Relaxed structures: Ge3Si2C

One point defect at a time was put into Ge3Si2C: Si vacancy (next to 2 C); Ge-on-Si antisite (next to 2 C); Si vacancy (next to 1 C). The perfect cell has 36 atoms. Its lattice was held, and the atoms relaxed.

Ge3Si2C (Cm), relaxed in PBEsol (VASP):
{"group": "Cm", "cell": {"a": 12.18, "b": 3.612, "c": 5.21, "beta": 115.01}, "sites": [["C", "2a", 0.1708, 0, 0.9257], ["Ge", "2a", 0.0034, 0.5, 0.2383], ["Ge", "2a", 0.0221, 0, 0.556], ["Ge", "2a", 0.326, 0.5, 0.5768], ["Si", "2a", 0.1687, 0.5, 0.1074], ["Si", "2a", 0.3091, 0, 0.8459]]}

Ge3Si2C (Cm), relaxed in PBE (CP2K):
{"group": "Cm", "cell": {"a": 12.327, "b": 3.662, "c": 5.277, "beta": 114.95}, "sites": [["C", "2a", 0.1718, 0, 0.926], ["Ge", "2a", 0.0032, 0.5, 0.2378], ["Ge", "2a", 0.0219, 0, 0.5546], ["Ge", "2a", 0.3255, 0.5, 0.5783], ["Si", "2a", 0.1689, 0.5, 0.1081], ["Si", "2a", 0.3087, 0, 0.8452]]}

A neutral Si vacancy (next to 2 C) in Ge3Si2C (Cm), 36-atom cell, relaxed in PBEsol (VASP):
35
Lattice="3.8814 -5.4184 4.7265 -3.8814 -5.4184 -4.7265 4.4173 0 -9.4377" pbc="T T T"
Ge 2.015 -5.418 -11.948
C 2.117 -7.679 -8.95
C 2.117 -3.158 -8.95
Si 0.364 -7.277 -8.721
Si 0.364 -3.56 -8.721
Ge 5.626 -7.225 -7.454
Ge -0.438 -5.418 -7.482
Ge 5.626 -3.611 -7.454
Ge 3.197 -7.278 -7.428
Ge 3.197 -3.559 -7.428
Ge 2.731 -5.418 -5.91
Ge 2.731 -9.048 -5.798
Ge 2.731 -1.789 -5.798
Si 6.492 -7.099 -5.201
Si 0.42 -5.418 -5.249
Si 6.492 -3.738 -5.201
C -0.009 -7.254 -4.404
C -0.009 -3.582 -4.404
C 6.101 -5.418 -4.321
Si -1.859 -7.193 -3.999
Si 4.218 -5.418 -3.996
Si -1.859 -3.644 -3.999
Ge 3.313 -7.201 -2.716
Ge 3.313 -3.636 -2.716
Ge 0.891 -7.16 -2.603
Ge 7.214 -5.418 -2.588
Ge 0.891 -3.677 -2.603
Ge -0.021 -5.418 -1.166
Ge 0.494 -9.059 -1.12
Ge 0.494 -1.778 -1.12
Si 4.276 -7.209 -0.536
Si 4.276 -3.627 -0.536
C 3.776 -5.418 0.301
Si 1.849 -5.418 0.617
Ge 4.858 -5.418 2.042

A neutral Ge-on-Si antisite (next to 2 C) in Ge3Si2C (Cm), 36-atom cell, relaxed in PBEsol (VASP):
36
Lattice="3.8814 -5.4184 4.7265 -3.8814 -5.4184 -4.7265 4.4173 0 -9.4377" pbc="T T T"
Ge 1.69 -5.418 -12.235
Ge 2.614 -5.418 -9.99
C 2.163 -7.325 -9.057
C 2.163 -3.512 -9.057
Si 0.313 -7.244 -8.696
Si 0.313 -3.593 -8.696
Ge 5.602 -7.225 -7.435
Ge -0.465 -5.418 -7.446
Ge 5.602 -3.612 -7.435
Ge 3.169 -7.245 -7.335
Ge 3.169 -3.591 -7.335
Ge 2.688 -5.418 -5.863
Ge 2.701 -9.031 -5.822
Ge 2.701 -1.806 -5.822
Si 6.478 -7.193 -5.215
Si 0.391 -5.418 -5.228
Si 6.478 -3.644 -5.215
C -0.035 -7.226 -4.378
C 6.041 -5.418 -4.358
C -0.035 -3.611 -4.378
Si -1.895 -7.239 -4.012
Si 4.175 -5.418 -3.995
Si -1.895 -3.597 -4.012
Ge 3.379 -7.218 -2.71
Ge 3.379 -3.619 -2.71
Ge 0.952 -7.234 -2.632
Ge 7.03 -5.418 -2.605
Ge 0.952 -3.602 -2.632
Ge 0.48 -9.035 -1.131
Ge 0.543 -5.418 -1.141
Ge 0.48 -1.802 -1.131
Si 4.275 -7.218 -0.5
Si 4.275 -3.619 -0.5
C 3.856 -5.418 0.363
Si 1.997 -5.418 0.741
Ge 4.863 -5.418 2.101

A neutral Si vacancy (next to 1 C) in Ge3Si2C (Cm), 36-atom cell, relaxed in PBEsol (VASP):
35
Lattice="3.8814 -5.4184 4.7265 -3.8814 -5.4184 -4.7265 4.4173 0 -9.4377" pbc="T T T"
Ge 1.743 -5.418 -12.123
Si 2.579 -5.418 -9.901
C 2.152 -7.242 -9.061
C 2.152 -3.595 -9.061
Si 0.294 -7.363 -8.693
Si 0.294 -3.474 -8.693
Ge -0.481 -5.418 -7.471
Ge 5.554 -7.214 -7.412
Ge 5.554 -3.623 -7.412
Ge 3.119 -7.144 -7.283
Ge 3.119 -3.693 -7.283
Ge 2.68 -9.024 -5.831
Ge 2.68 -1.813 -5.831
Ge 2.789 -5.418 -5.528
Si 6.472 -7.164 -5.199
Si 0.391 -5.418 -5.249
Si 6.472 -3.672 -5.199
C -0.073 -7.235 -4.403
C 6.349 -5.418 -4.412
C -0.073 -3.602 -4.403
Si -1.92 -7.235 -3.992
Si -1.92 -3.601 -3.992
Ge 3.427 -6.814 -2.874
Ge 3.427 -4.023 -2.874
Ge 1.002 -7.206 -2.687
Ge 1.002 -3.631 -2.687
Ge 7.081 -5.418 -2.62
Ge 0.492 -8.998 -1.141
Ge 0.447 -5.418 -1.131
Ge 0.492 -1.839 -1.141
Si 4.233 -7.183 -0.557
Si 4.233 -3.654 -0.557
C 3.824 -5.418 0.361
Si 1.96 -5.418 0.723
Ge 4.843 -5.418 2.102

A neutral Si vacancy (next to 1 C) in Ge3Si2C (Cm), 36-atom cell, relaxed in PBE (CP2K):
35
Lattice="3.93 -5.4937 4.7914 -3.93 -5.4937 -4.7914 4.4672 0 -9.563" pbc="T T T"
Ge 1.766 -5.494 -12.292
Si 2.604 -5.494 -10.04
C 2.163 -7.348 -9.19
C 2.163 -3.64 -9.19
Si 0.302 -7.458 -8.815
Si 0.302 -3.53 -8.815
Ge -0.477 -5.494 -7.574
Ge 5.632 -7.312 -7.519
Ge 5.632 -3.675 -7.519
Ge 3.156 -7.243 -7.387
Ge 3.156 -3.744 -7.387
Ge 2.71 -9.146 -5.91
Ge 2.71 -1.841 -5.91
Ge 2.807 -5.494 -5.613
Si 6.55 -7.251 -5.275
Si 0.384 -5.494 -5.318
Si 6.55 -3.736 -5.275
C -0.089 -7.329 -4.456
C 6.448 -5.494 -4.485
C -0.089 -3.659 -4.456
Si -1.939 -7.334 -4.041
Si -1.939 -3.653 -4.041
Ge 3.464 -6.944 -2.894
Ge 3.464 -4.043 -2.894
Ge 1.002 -7.305 -2.708
Ge 7.166 -5.494 -2.655
Ge 1.002 -3.682 -2.708
Ge 0.5 -9.131 -1.15
Ge 0.452 -5.494 -1.133
Ge 0.5 -1.856 -1.15
Si 4.282 -7.283 -0.558
Si 4.282 -3.704 -0.558
C 3.86 -5.494 0.365
Si 1.992 -5.494 0.737
Ge 4.908 -5.494 2.133
